Relaxed structures: ScAu

In ScAu, every Sc atom was replaced by Zn, Y or Lu. Each began in the structure of ScAu, and the atoms and the lattice relaxed within its symmetry.

ScAu (Pm-3m), relaxed in optB88-vdW (CP2K):
{"group": "Pm-3m", "cell": {"a": 3.389}, "sites": [["Au", "1a", 0, 0, 0], ["Sc", "1b", 0.5, 0.5, 0.5]]}

YAu (Pm-3m), held on the lattice of ScAu, relaxed in PBEsol (VASP):
{"group": "Pm-3m", "cell": {"a": 3.357}, "sites": [["Au", "1a", 0, 0, 0], ["Y", "1b", 0.5, 0.5, 0.5]]}
